HfZr2TaTe8 (C2/m)

HfZr2TaTe8 was derived from HfZr2NbTe8 (C2/m; itself made from ZrTe2 by substitution) by replacing Nb by Ta.

Method
The geometry is from r2SCAN+rVV10 (VASP, 500 eV cutoff) under symmetry constraints. Values from rev-vdW-DF2 (VASP) follow a separate relaxation.

Computing times, on virtual CPUs of a shared Intel Xeon server
Method | k-points | One run
r2SCAN+rVV10 (VASP) | 8×5×8 | 7.8 min on 16 CPUs
rev-vdW-DF2 (VASP) | 8×5×8 | 3.4 min on 16 CPUs
MS-B86bl (VASP) | 8×5×8 | 4.9 min on 12 CPUs
One run is the wall time to compute the 12-atom cell from scratch, at fixed geometry with those k-points, plus any analysis of its bands, orbitals and charges, which differs between methods.

The density of states is a broadened average over interpolated bands, and can be 20% or more from the value at the Fermi level itself.

Structure
data_HfZr2TaTe8
_symmetry_space_group_name_H-M 'C2/m'
_symmetry_Int_Tables_number 12
_cell_length_a 27.961
_cell_length_b 3.906
_cell_length_c 6.769
_cell_angle_alpha 90
_cell_angle_beta 103.97
_cell_angle_gamma 90
loop_
_atom_site_label
_atom_site_fract_x
_atom_site_fract_y
_atom_site_fract_z
Zr1 0.2502 0 0.2503
Ta1 0 0 0
Te1 0.6834 0 0.0172
Te2 0.0647 0 0.7372
Te3 0.1831 0 0.5157
Te4 0.564 0 0.2243
Hf1 0 0.5 0.5

Properties
Method | Formation energy (eV/atom) | Volume per atom (Å³) | Density of states within 0.4 eV of E_F (states/eV per atom)
r2SCAN+rVV10 | −0.850 | 29.89 | 0.39
rev-vdW-DF2 | −0.716 | 28.82 | 0.45

It has no band gap in r2SCAN+rVV10, and the states at the Fermi level are mainly Ta d, Te p and Zr d.